SrZnS2 (R-3m)

This crystal was modelled from EuZnTe2 (R-3m; itself made from EuTe by substitution) by replacing Te by S, then replacing Eu by Sr.

How was it computed?
The geometry is from PBE (VASP, 500 eV cutoff) under symmetry constraints. Values from the machine-learned potential MACE-MPA-0 follow a separate relaxation.

Computing times, on virtual CPUs of a shared server
Method | k-points | One run
PBE (VASP) | 10×10×10 | 99 s on 1 CPU
MACE-MPA-0 | n/a | under 1 s on 1 CPU
One run is the wall time to compute the 4-atom cell from scratch, at fixed geometry with those k-points, plus any analysis of its bands, orbitals and charges, which differs between methods.

A machine-learned potential finds that this structure, once disturbed, distorts and gains at least 124 meV per atom. The formation energy's elemental references include the S8 molecule.

Where are the atoms?
The crystal is trigonal (R-3m). Its primitive cell in JSON:
{"lattice_angstrom": [[1.9873, 3.4421, 0.0], [-1.9873, 3.4421, 0.0], [0.0, -2.2947, 6.3738]], "species": ["Zn", "S", "S", "Sr"], "fractional": [[0.0, 0.0, 0.0], [0.7364, 0.7364, 0.2092], [0.2636, 0.2636, 0.7908], [0.5, 0.5, 0.5]]}

Sr has 6 S at 2.95 Å; Zn has 6 S at 2.65 Å.

What does the calculation predict?
Band gap (eV): PBE gives 1.94
Formation energy (eV/atom): PBE gives −1.214, MACE-MPA-0 gives −1.210
Volume per atom (Å³): PBE gives 21.80, MACE-MPA-0 gives 21.73
Harmonic-mean electron mass (m_e): PBE gives 0.190
Harmonic-mean hole mass (m_e): PBE gives 0.46

In PBE the gap is direct; the valence edge is mainly S p; the conduction edge is mainly Zn s and S s.

What is known of its stability?
At 0 K, MACE-MPA-0 finds it unstable against strain.